Computed properties of Al2SeS (P2/m)

Al2SeS was modelled from In2SeS (P2/m; itself made from InSe by substitution) by replacing In by Al.

Method
We optimised the atoms and lattice with plane-wave PBEsol in GPAW, keeping the symmetry. We then ran G0W0@r2SCAN (VASP) on the result. For comparison we relaxed it with the machine-learned potential PET-MAD-S 1.6.

Computing times, on virtual CPUs of a shared Intel Xeon server
Method | k-points | One run
PBEsol (GPAW) | 6×7×3 | 80 s on 2 CPUs
r2SCAN (VASP) | 6×7×3 | not given
DD-RSH-CAM (VASP) | 4×4×2 | not given
HSE06 (VASP) | 4×4×2 | not given
G0W0@r2SCAN (VASP) | 4×5×2 | not given
QSGW (VASP) | 2×3×1 | not given
PET-MAD-S 1.6 | n/a | under 1 s on 1 CPU
One run is the wall time to compute the 8-atom cell from scratch, at fixed geometry with those k-points, plus any analysis of its bands, orbitals and charges, which differs between methods. One run of DD-RSH-CAM (VASP) leaves out the run for its permittivity. Semilocal runs correct the energies, forces and stresses of HSE06 (VASP) for a coarse k-mesh, and a single run's time leaves them out.

An atom moved by 0.9 Å as the cell relaxed, so its bonds may not be those that it was built with. The cell's proportions changed by 46% as it relaxed. The G0W0@r2SCAN k-mesh misses a band edge, which was reached by a step of 0.32 eV along the PBEsol bands. The formation energy's elemental references include the S8 molecule.

Structure
data_Al2SeS
_symmetry_space_group_name_H-M 'P2/m'
_symmetry_Int_Tables_number 10
_cell_length_a 5.599
_cell_length_b 3.702
_cell_length_c 9.46
_cell_angle_alpha 90
_cell_angle_beta 91.38
_cell_angle_gamma 90
loop_
_atom_site_label
_atom_site_fract_x
_atom_site_fract_y
_atom_site_fract_z
S1 0.1679 0 0.333
Se1 0.6561 0.5 0.1637
Al1 0.0735 0 0.8702
Al2 0.4105 0.5 0.3733

Stability
At 0 K, PBEsol finds no imaginary vibration at the zone centre.

Properties
Band gap (eV): PBEsol gives 1.55, G0W0@r2SCAN gives 2.86
Formation energy (eV/atom): PBEsol gives −0.690, PET-MAD-S 1.6 gives −0.854
Volume per atom (Å³): PBEsol gives 24.51, PET-MAD-S 1.6 gives 24.63
Bulk modulus (GPa): PBEsol gives 30, PET-MAD-S 1.6 gives 36

In PBEsol the gap is indirect; the valence edge is mainly Se p and S p. QSGW tends to overestimate gaps. The self-consistent QSGW in the program VASP gives a band gap of 3.13 eV.